Relaxed structures: MgLa2Ni3Sb4

One point defect at a time was put into MgLa2Ni3Sb4: Sb vacancy (site 1 of 3); Mg-on-Sb antisite (site 3 of 3); La vacancy. The perfect cell has 30 atoms. Its lattice was held, and the atoms relaxed.

MgLa2Ni3Sb4 (P-4m2), relaxed in r2SCAN:
{"group": "P-4m2", "cell": {"a": 4.523, "c": 10.562}, "sites": [["La", "2g", 0, 0.5, 0.7401], ["Mg", "1a", 0, 0, 0], ["Ni", "1b", 0.5, 0.5, 0], ["Ni", "2g", 0, 0.5, 0.3872], ["Sb", "1c", 0.5, 0.5, 0.5], ["Sb", "1d", 0, 0, 0.5], ["Sb", "2g", 0, 0.5, 0.1465]]}

MgLa2Ni3Sb4 (P-4m2), relaxed in PBEsol:
{"group": "P-4m2", "cell": {"a": 4.478, "c": 10.462}, "sites": [["La", "2g", 0, 0.5, 0.7408], ["Mg", "1a", 0, 0, 0], ["Ni", "1b", 0.5, 0.5, 0], ["Ni", "2g", 0, 0.5, 0.386], ["Sb", "1c", 0.5, 0.5, 0.5], ["Sb", "1d", 0, 0, 0.5], ["Sb", "2g", 0, 0.5, 0.1469]]}

MgLa2Ni3Sb4 (P-4m2), relaxed in r2SCAN+rVV10:
{"group": "P-4m2", "cell": {"a": 4.505, "c": 10.512}, "sites": [["La", "2g", 0, 0.5, 0.7405], ["Mg", "1a", 0, 0, 0], ["Ni", "1b", 0.5, 0.5, 0], ["Ni", "2g", 0, 0.5, 0.387], ["Sb", "1c", 0.5, 0.5, 0.5], ["Sb", "1d", 0, 0, 0.5], ["Sb", "2g", 0, 0.5, 0.1464]]}

A neutral Sb vacancy (site 1 of 3) in MgLa2Ni3Sb4 (P-4m2), 30-atom cell, relaxed in r2SCAN:
{"group": "C222", "cell": {"a": 6.397, "b": 19.191, "c": 10.562}, "sites": [["La", "4k", 0.25, 0.25, 0.7344], ["La", "8l", 0.2497, 0.4182, 0.2652], ["Mg", "2a", 0, 0, 0], ["Mg", "4g", 0, 0.331, 0], ["Ni", "2b", 0, 0.5, 0], ["Ni", "4g", 0, 0.1692, 0], ["Ni", "4k", 0.25, 0.25, 0.3937], ["Ni", "8l", 0.2301, 0.086, 0.6187], ["Sb", "2d", 0, 0, 0.5], ["Sb", "4h", 0, 0.1684, 0.5], ["Sb", "4h", 0, 0.3435, 0.5], ["Sb", "4k", 0.25, 0.25, 0.1516], ["Sb", "8l", 0.2473, 0.4168, 0.8539]]}

A neutral Sb vacancy (site 1 of 3) in MgLa2Ni3Sb4 (P-4m2), 30-atom cell, relaxed in PBEsol:
{"group": "C222", "cell": {"a": 6.333, "b": 18.999, "c": 10.462}, "sites": [["La", "4k", 0.25, 0.25, 0.7353], ["La", "8l", 0.2496, 0.4179, 0.2641], ["Mg", "2a", 0, 0, 0], ["Mg", "4g", 0, 0.3312, 0], ["Ni", "2b", 0, 0.5, 0], ["Ni", "4g", 0, 0.1685, 0], ["Ni", "4k", 0.25, 0.25, 0.3927], ["Ni", "8l", 0.2346, 0.0847, 0.6179], ["Sb", "2d", 0, 0, 0.5], ["Sb", "4h", 0, 0.1677, 0.5], ["Sb", "4h", 0, 0.3425, 0.5], ["Sb", "4k", 0.25, 0.25, 0.1523], ["Sb", "8l", 0.247, 0.4169, 0.853]]}

A neutral Sb vacancy (site 1 of 3) in MgLa2Ni3Sb4 (P-4m2), 30-atom cell, relaxed in r2SCAN+rVV10:
{"group": "C222", "cell": {"a": 6.371, "b": 19.112, "c": 10.512}, "sites": [["La", "4k", 0.25, 0.25, 0.7348], ["La", "8l", 0.249, 0.4183, 0.2648], ["Mg", "2a", 0, 0, 0], ["Mg", "4g", 0, 0.3311, 0], ["Ni", "2b", 0, 0.5, 0], ["Ni", "4g", 0, 0.1691, 0], ["Ni", "4k", 0.25, 0.25, 0.3936], ["Ni", "8l", 0.2319, 0.0855, 0.6184], ["Sb", "2d", 0, 0, 0.5], ["Sb", "4h", 0, 0.1681, 0.5], ["Sb", "4h", 0, 0.3432, 0.5], ["Sb", "4k", 0.25, 0.25, 0.1516], ["Sb", "8l", 0.2475, 0.4168, 0.8539]]}

A neutral Mg-on-Sb antisite (site 3 of 3) in MgLa2Ni3Sb4 (P-4m2), 30-atom cell, relaxed in r2SCAN:
30
Lattice="4.5232 4.5232 0 -9.0465 4.5232 0 0 0 10.5619" pbc="T T T"
Ni 2.15 2.23 0.029
Ni -2.15 2.293 0.029
Ni -2.262 6.785 0.021
Sb -6.793 4.521 1.542
Sb -2.253 4.526 1.542
Sb 2.262 4.523 1.55
La -4.516 6.795 2.748
La -0.007 6.775 2.748
La 0 2.262 2.763
Ni -6.783 4.512 4.093
Ni -2.264 4.534 4.093
Ni 2.262 4.523 4.113
Sb -2.276 2.278 5.287
Sb -4.523 4.523 5.281
Sb -0.01 4.537 5.289
Sb -6.77 6.769 5.287
Sb -2.262 6.785 5.288
Sb -4.514 9.033 5.289
Ni 0 2.262 6.354
Ni -4.536 2.281 6.508
Ni -4.511 6.766 6.508
La -6.738 4.461 7.847
La 2.262 4.523 7.772
La -2.308 4.585 7.847
Mg 0 2.262 8.817
Sb 0.056 6.719 9.073
Sb -4.579 6.85 9.073
Mg -0.006 0.202 10.539
Mg 0.006 4.321 10.539
Mg -4.523 4.523 10.559

A neutral Mg-on-Sb antisite (site 3 of 3) in MgLa2Ni3Sb4 (P-4m2), 30-atom cell, relaxed in PBEsol:
30
Lattice="4.4781 4.4781 0 -8.9561 4.4781 0 0 0 10.4616" pbc="T T T"
Ni -2.239 6.717 0.012
Ni 2.181 2.215 0.057
Ni -2.181 2.263 0.057
Sb -6.729 4.472 1.529
Sb -2.227 4.484 1.529
Sb 2.239 4.478 1.544
La 0 2.239 2.737
La -4.473 6.723 2.706
La -0.006 6.712 2.706
Ni -6.715 4.468 4.039
Ni -2.241 4.488 4.039
Ni 2.239 4.478 4.063
Sb -2.256 2.255 5.236
Sb -4.478 4.478 5.227
Sb -0.01 4.495 5.238
Sb -6.7 6.702 5.236
Sb -2.239 6.717 5.234
Sb -4.468 8.939 5.238
Ni 0 2.239 6.304
Ni -4.491 2.259 6.462
Ni -4.465 6.697 6.462
La 2.239 4.478 7.69
La -6.662 4.41 7.773
La -2.294 4.546 7.773
Mg 0 2.239 8.733
Sb 0.058 6.647 8.985
Sb -4.536 6.787 8.985
Mg -0.011 0.197 10.438
Mg 0.011 4.281 10.438
Mg -4.478 4.478 10.454

A neutral Mg-on-Sb antisite (site 3 of 3) in MgLa2Ni3Sb4 (P-4m2), 30-atom cell, relaxed in r2SCAN+rVV10:
30
Lattice="4.5047 4.5047 0 -9.0093 4.5047 0 0 0 10.5119" pbc="T T T"
Ni 2.15 2.224 0.03
Ni -2.15 2.281 0.03
Ni -2.252 6.757 0.02
Sb -6.766 4.502 1.532
Sb -2.243 4.507 1.532
Sb 2.252 4.505 1.542
La 0 2.252 2.749
La -0.007 6.748 2.729
La -4.497 6.766 2.729
Ni -6.755 4.494 4.071
Ni -2.255 4.515 4.071
Ni 2.252 4.505 4.091
Sb -2.268 2.268 5.262
Sb -4.505 4.505 5.256
Sb -0.01 4.519 5.264
Sb -6.742 6.741 5.262
Sb -2.252 6.757 5.262
Sb -4.495 8.995 5.264
Ni 0 2.252 6.327
Ni -4.517 2.272 6.481
Ni -4.492 6.738 6.481
La 2.252 4.505 7.74
La -6.71 4.445 7.814
La -2.299 4.564 7.814
Mg 0 2.252 8.776
Sb 0.055 6.689 9.032
Sb -4.559 6.825 9.032
Mg -0.007 0.204 10.488
Mg 0.007 4.301 10.488
Mg -4.505 4.505 10.508

A neutral La vacancy in MgLa2Ni3Sb4 (P-4m2), 30-atom cell, relaxed in r2SCAN:
29
Lattice="4.5232 4.5232 0 -9.0465 4.5232 0 0 0 10.5619" pbc="T T T"
Ni -2.262 6.785 0.027
Mg 0.005 0.193 0.122
Mg -0.005 4.33 0.122
Sb -6.756 4.526 1.571
Sb -2.29 4.521 1.571
Sb 2.262 4.523 1.564
La -4.543 6.813 2.743
La 0.019 6.757 2.743
Ni -6.73 4.475 4.109
Ni 2.262 4.523 4.093
Ni -2.317 4.571 4.109
Sb 0.011 0.022 5.208
Sb -2.241 2.267 5.208
Sb 2.241 2.256 5.208
Sb -0.011 4.501 5.208
Sb -4.523 4.523 5.342
Sb -2.262 6.785 5.334
Ni 0 2.262 6.439
Ni 0.031 6.74 6.499
Ni -4.554 6.829 6.499
La -2.26 4.489 7.822
La 2.262 4.523 7.765
La -6.786 4.557 7.822
Sb 0 2.262 8.936
Sb -0.015 6.714 9.062
Sb -4.508 6.856 9.062
Ni -2.304 2.316 10.477
Mg -4.523 4.523 10.549
Ni -6.743 6.73 10.477

A neutral La vacancy in MgLa2Ni3Sb4 (P-4m2), 30-atom cell, relaxed in PBEsol:
29
Lattice="4.4781 4.4781 0 -8.9561 4.4781 0 0 0 10.4616" pbc="T T T"
Ni -2.239 6.717 0.032
Mg -0.003 0.164 0.102
Mg 0.003 4.314 0.102
Sb -6.696 4.499 1.559
Sb -2.261 4.457 1.559
Sb 2.239 4.478 1.562
La -4.479 6.738 2.715
La 0.001 6.696 2.715
Ni 2.239 4.478 4.044
Ni -6.658 4.427 4.056
Ni -2.298 4.529 4.056
Sb 0.013 0.019 5.158
Sb -2.223 2.246 5.156
Sb 2.223 2.232 5.156
Sb -0.013 4.459 5.158
Sb -4.478 4.478 5.297
Sb -2.239 6.717 5.292
Ni 0 2.239 6.388
Ni 0.031 6.673 6.449
Ni -4.51 6.762 6.449
La 2.239 4.478 7.693
La -2.238 4.441 7.75
La -6.718 4.515 7.75
Sb 0 2.239 8.853
Sb -0.019 6.65 8.969
Sb -4.459 6.785 8.969
Ni -2.283 2.263 10.388
Mg -4.478 4.478 10.447
Ni -6.673 6.693 10.388

A neutral La vacancy in MgLa2Ni3Sb4 (P-4m2), 30-atom cell, relaxed in r2SCAN+rVV10:
29
Lattice="4.5047 4.5047 0 -9.0093 4.5047 0 0 0 10.5119" pbc="T T T"
Ni -2.252 6.757 0.028
Mg 0.002 0.194 0.121
Mg -0.002 4.311 0.121
Sb -6.731 4.515 1.562
Sb -2.279 4.494 1.562
Sb 2.252 4.505 1.56
La 0.013 6.731 2.727
La -4.517 6.783 2.727
Ni -6.701 4.457 4.086
Ni 2.252 4.505 4.072
Ni -2.308 4.553 4.086
Sb 0.012 0.023 5.181
Sb 2.231 2.247 5.18
Sb -2.231 2.258 5.18
Sb -0.012 4.481 5.181
Sb -4.505 4.505 5.318
Sb -2.252 6.757 5.311
Ni 0 2.252 6.409
Ni 0.032 6.711 6.47
Ni -4.536 6.803 6.47
La 2.252 4.505 7.73
La -6.757 4.538 7.788
La -2.252 4.471 7.788
Sb 0 2.252 8.893
Sb -0.015 6.684 9.022
Sb -4.49 6.83 9.022
Ni -2.288 2.298 10.431
Ni -6.721 6.711 10.431
Mg -4.505 4.505 10.497
